Relaxed structures: Sr2CuO3

The amount of C in Sr2CuO3 was varied, by putting it in place of one O atom (next to 2 Cu) in cells of 30 and 12 atoms. In each cell the atoms and the lattice relaxed.

C substituting for O (next to 2 Cu) in Sr2CuO3 (Immm), 6.67% C, relaxed in r2SCAN:
{"group": "C2/m", "cell": {"a": 11.375, "b": 12.73, "c": 8.114, "beta": 131.56}, "sites": [["C", "2a", 0, 0, 0], ["Cu", "2c", 0, 0, 0.5], ["Cu", "4i", 0.0986, 0.5, 0.8996], ["Cu", "4i", 0.191, 0, 0.286], ["O", "4h", 0, 0.1555, 0.5], ["O", "4i", 0.1017, 0.5, 0.405], ["O", "4i", 0.2059, 0, 0.7971], ["O", "8j", 0.0995, 0.3462, 0.899], ["O", "8j", 0.1938, 0.1557, 0.2902], ["Sr", "4h", 0, 0.356, 0.5], ["Sr", "8j", 0.1047, 0.1505, 0.8933], ["Sr", "8j", 0.1985, 0.3542, 0.302]]}

C substituting for O (next to 2 Cu) in Sr2CuO3 (Immm), 6.67% C, relaxed in PBEsol:
{"group": "C2/m", "cell": {"a": 11.295, "b": 12.607, "c": 8.059, "beta": 131.43}, "sites": [["C", "2a", 0, 0, 0], ["Cu", "2c", 0, 0, 0.5], ["Cu", "4i", 0.0984, 0.5, 0.8993], ["Cu", "4i", 0.1913, 0, 0.2866], ["O", "4h", 0, 0.1557, 0.5], ["O", "4i", 0.1017, 0.5, 0.4049], ["O", "4i", 0.2059, 0, 0.7975], ["O", "8j", 0.0995, 0.3458, 0.8989], ["O", "8j", 0.1946, 0.1562, 0.2914], ["Sr", "4h", 0, 0.3557, 0.5], ["Sr", "8j", 0.1044, 0.1502, 0.8938], ["Sr", "8j", 0.1987, 0.3541, 0.302]]}

C substituting for O (next to 2 Cu) in Sr2CuO3 (Immm), 6.67% C, relaxed in r2SCAN+rVV10:
{"group": "C2/m", "cell": {"a": 11.311, "b": 12.688, "c": 8.071, "beta": 131.45}, "sites": [["C", "2a", 0, 0, 0], ["Cu", "2c", 0, 0, 0.5], ["Cu", "4i", 0.0985, 0.5, 0.8997], ["Cu", "4i", 0.1913, 0, 0.2865], ["O", "4h", 0, 0.1557, 0.5], ["O", "4i", 0.1017, 0.5, 0.4048], ["O", "4i", 0.2058, 0, 0.7972], ["O", "8j", 0.0994, 0.3461, 0.8991], ["O", "8j", 0.1942, 0.1559, 0.2905], ["Sr", "4h", 0, 0.3558, 0.5], ["Sr", "8j", 0.1046, 0.1506, 0.8936], ["Sr", "8j", 0.1987, 0.3541, 0.3021]]}

C substituting for O (next to 2 Cu) in Sr2CuO3 (Immm), 6.67% C, relaxed in HSE06:
{"group": "C2/m", "cell": {"a": 11.37, "b": 12.748, "c": 8.112, "beta": 131.4}, "sites": [["C", "2a", 0, 0, 0], ["Cu", "2c", 0, 0, 0.5], ["Cu", "4i", 0.0988, 0.5, 0.8998], ["Cu", "4i", 0.1913, 0, 0.2866], ["O", "4h", 0, 0.1564, 0.5], ["O", "4i", 0.1021, 0.5, 0.4062], ["O", "4i", 0.2061, 0, 0.7953], ["O", "8j", 0.0996, 0.3454, 0.899], ["O", "8j", 0.1889, 0.1549, 0.2834], ["Sr", "4h", 0, 0.3566, 0.5], ["Sr", "8j", 0.1057, 0.151, 0.8917], ["Sr", "8j", 0.1973, 0.3541, 0.3009]]}

C substituting for O (next to 2 Cu) in Sr2CuO3 (Immm), 16.7% C, relaxed in r2SCAN:
{"group": "C2/m", "cell": {"a": 5.254, "b": 12.989, "c": 5.247, "beta": 91.78}, "sites": [["C", "2c", 0, 0, 0.5], ["Cu", "4i", 0.2359, 0, 0.2556], ["O", "2b", 0, 0.5, 0], ["O", "8j", 0.2314, 0.1576, 0.2562], ["Sr", "8j", 0.2326, 0.3515, 0.2407]]}

C substituting for O (next to 2 Cu) in Sr2CuO3 (Immm), 16.7% C, relaxed in PBEsol:
{"group": "C2/m", "cell": {"a": 5.223, "b": 12.833, "c": 5.22, "beta": 92.2}, "sites": [["C", "2c", 0, 0, 0.5], ["Cu", "4i", 0.2371, 0, 0.2551], ["O", "2b", 0, 0.5, 0], ["O", "8j", 0.2335, 0.1574, 0.2555], ["Sr", "8j", 0.2344, 0.3518, 0.2415]]}

C substituting for O (next to 2 Cu) in Sr2CuO3 (Immm), 16.7% C, relaxed in r2SCAN+rVV10:
{"group": "C2/m", "cell": {"a": 5.231, "b": 12.952, "c": 5.223, "beta": 91.91}, "sites": [["C", "2b", 0, 0.5, 0], ["Cu", "4i", 0.236, 0.5, 0.7553], ["O", "2c", 0, 0, 0.5], ["O", "8j", 0.2311, 0.3422, 0.7564], ["Sr", "8j", 0.2324, 0.1486, 0.7407]]}

C substituting for O (next to 2 Cu) in Sr2CuO3 (Immm), 16.7% C, relaxed in HSE06:
{"group": "C2/m", "cell": {"a": 5.266, "b": 12.99, "c": 5.249, "beta": 92.1}, "sites": [["C", "2c", 0, 0, 0.5], ["Cu", "4i", 0.2353, 0, 0.2544], ["O", "2b", 0, 0.5, 0], ["O", "8j", 0.2258, 0.1575, 0.2596], ["Sr", "8j", 0.2307, 0.3513, 0.24]]}
